Relaxed structures: Ti2CuAl3

Films of Ti2CuAl3 with (10-10) faces were cut to different thicknesses. Each has the bulk's composition, and bare surfaces. Indices refer to the conventional cell of the ordered crystal (P63/mmc). The in-plane lattice was held at the bulk's, and all atoms relaxed.

The (10-10) surface of Ti2CuAl3 (P63/mmc), 4.4 Å film, spin-polarized, relaxed in r2SCAN:
12
Lattice="5.1539 0 0 0 7.8738 0 0 0 16.0146" pbc="T T F"
Al 2.577 1.968 6.426
Ti 0 0.559 6.787
Ti 0 3.378 6.787
Al 1.258 5.905 7.152
Al 3.896 5.905 7.152
Cu 2.577 0 8.007
Cu 2.577 3.937 8.007
Al 1.258 1.968 8.862
Al 3.896 1.968 8.862
Ti 0 4.496 9.227
Ti 0 7.315 9.227
Al 2.577 5.905 9.588

The (10-10) surface of Ti2CuAl3 (P63/mmc), 4.4 Å film, spin-polarized, relaxed in PBEsol:
12
Lattice="5.1291 0 0 0 7.8283 0 0 0 16.0146" pbc="T T F"
Al 2.565 1.957 6.424
Ti 0 0.549 6.83
Ti 0 3.365 6.83
Al 1.251 5.871 7.151
Al 3.878 5.871 7.151
Cu 2.565 0 8.007
Cu 2.565 3.914 8.007
Al 1.251 1.957 8.863
Al 3.878 1.957 8.863
Ti 0 4.463 9.184
Ti 0 7.28 9.184
Al 2.565 5.871 9.59

The (10-10) surface of Ti2CuAl3 (P63/mmc), 8.9 Å film, spin-polarized, relaxed in r2SCAN:
24
Lattice="5.1539 0 0 0 7.8738 0 0 0 20.4564" pbc="T T F"
Al 2.577 1.968 6.362
Ti 0 0.598 6.769
Ti 0 3.339 6.769
Al 1.225 5.905 7.162
Al 3.928 5.905 7.162
Cu 2.577 3.954 7.938
Cu 2.577 7.857 7.938
Al 1.296 1.968 8.8
Al 3.858 1.968 8.8
Ti 0 4.482 9.449
Al 2.577 5.905 9.446
Ti 0 7.329 9.449
Ti 2.577 0.545 11.008
Al 0 1.968 11.011
Ti 2.577 3.392 11.008
Al 1.281 5.905 11.656
Al 3.872 5.905 11.656
Cu 0 0.017 12.518
Cu 0 3.92 12.518
Al 1.351 1.968 13.295
Al 3.802 1.968 13.295
Ti 2.577 4.535 13.688
Ti 2.577 7.276 13.688
Al 0 5.905 14.094

The (10-10) surface of Ti2CuAl3 (P63/mmc), 8.9 Å film, spin-polarized, relaxed in PBEsol:
24
Lattice="5.1291 0 0 0 7.8283 0 0 0 20.4564" pbc="T T F"
Al 2.565 1.957 6.352
Ti 0 0.597 6.779
Ti 0 3.318 6.779
Al 1.213 5.871 7.19
Al 3.916 5.871 7.19
Cu 2.565 3.929 7.949
Cu 2.565 7.813 7.949
Al 1.283 1.957 8.788
Al 3.847 1.957 8.788
Ti 0 4.457 9.465
Al 2.565 5.871 9.464
Ti 0 7.285 9.465
Ti 2.565 0.543 10.992
Al 0 1.957 10.992
Ti 2.565 3.371 10.992
Al 1.282 5.871 11.669
Al 3.847 5.871 11.669
Cu 0 0.015 12.507
Cu 0 3.899 12.507
Al 1.351 1.957 13.267
Al 3.778 1.957 13.267
Ti 2.565 4.511 13.677
Ti 2.565 7.232 13.677
Al 0 5.871 14.105

The (10-10) surface of Ti2CuAl3 (P63/mmc), 13.3 Å film, spin-polarized, relaxed in r2SCAN:
36
Lattice="5.1539 0 0 0 7.8738 0 0 0 24.8982" pbc="T T F"
Al 2.577 1.968 6.344
Ti 0 0.595 6.749
Ti 0 3.342 6.749
Al 1.221 5.905 7.179
Al 3.933 5.905 7.179
Cu 2.577 3.958 7.935
Cu 2.577 7.853 7.935
Al 1.299 1.968 8.775
Al 3.855 1.968 8.775
Ti 0 4.467 9.458
Al 2.577 5.905 9.456
Ti 0 7.343 9.458
Ti 2.577 0.567 10.989
Al 0 1.968 10.964
Ti 2.577 3.37 10.989
Al 1.308 5.905 11.659
Al 3.846 5.905 11.659
Cu 0 0 12.449
Cu 0 3.937 12.449
Al 1.308 1.968 13.239
Al 3.846 1.968 13.239
Ti 2.577 4.504 13.909
Al 0 5.905 13.934
Ti 2.577 7.307 13.909
Ti 0 0.53 15.44
Al 2.577 1.968 15.442
Ti 0 3.406 15.44
Al 1.299 5.905 16.123
Al 3.855 5.905 16.123
Cu 2.577 0.021 16.963
Cu 2.577 3.916 16.963
Al 1.221 1.968 17.719
Al 3.933 1.968 17.719
Ti 0 4.532 18.15
Ti 0 7.279 18.15
Al 2.577 5.905 18.554

The (10-10) surface of Ti2CuAl3 (P63/mmc), 13.3 Å film, spin-polarized, relaxed in PBEsol:
36
Lattice="5.1291 0 0 0 7.8283 0 0 0 24.8982" pbc="T T F"
Al 2.565 1.957 6.34
Ti 0 0.6 6.763
Ti 0 3.314 6.763
Al 1.211 5.871 7.21
Al 3.918 5.871 7.21
Cu 2.565 3.931 7.954
Cu 2.565 7.812 7.954
Al 1.283 1.957 8.769
Al 3.846 1.957 8.769
Ti 0 4.449 9.479
Al 2.565 5.871 9.475
Ti 0 7.293 9.479
Ti 2.565 0.566 10.991
Al 0 1.957 10.956
Ti 2.565 3.348 10.991
Al 1.303 5.871 11.671
Al 3.827 5.871 11.671
Cu 0 0 12.449
Cu 0 3.914 12.449
Al 1.303 1.957 13.228
Al 3.827 1.957 13.228
Ti 2.565 4.481 13.907
Al 0 5.871 13.942
Ti 2.565 7.262 13.907
Ti 0 0.535 15.419
Al 2.565 1.957 15.424
Ti 0 3.379 15.419
Al 1.283 5.871 16.129
Al 3.846 5.871 16.129
Cu 2.565 0.016 16.945
Cu 2.565 3.898 16.945
Al 1.211 1.957 17.688
Al 3.918 1.957 17.688
Ti 0 4.514 18.135
Ti 0 7.228 18.135
Al 2.565 5.871 18.558
